Relaxed structures: Cu2SnMoS6

In Cu2SnMoS6, every S atom was replaced by Se or Te. Each began in the structure of Cu2SnMoS6, and the atoms and the lattice relaxed within its symmetry.

Cu2SnMoSe6 (R3), held on the lattice of Cu2SnMoS6, relaxed in PBE (VASP):
{"group": "R3", "cell": {"a": 6.271, "c": 17.304}, "sites": [["Cu", "3a", 0, 0, 0.1518], ["Cu", "3a", 0, 0, 0.8532], ["Mo", "3a", 0, 0, 0.6412], ["Se", "9b", 0.0056, 0.3166, 0.2464], ["Se", "9b", 0.0298, 0.633, 0.4177], ["Sn", "3a", 0, 0, 0.3618]]}
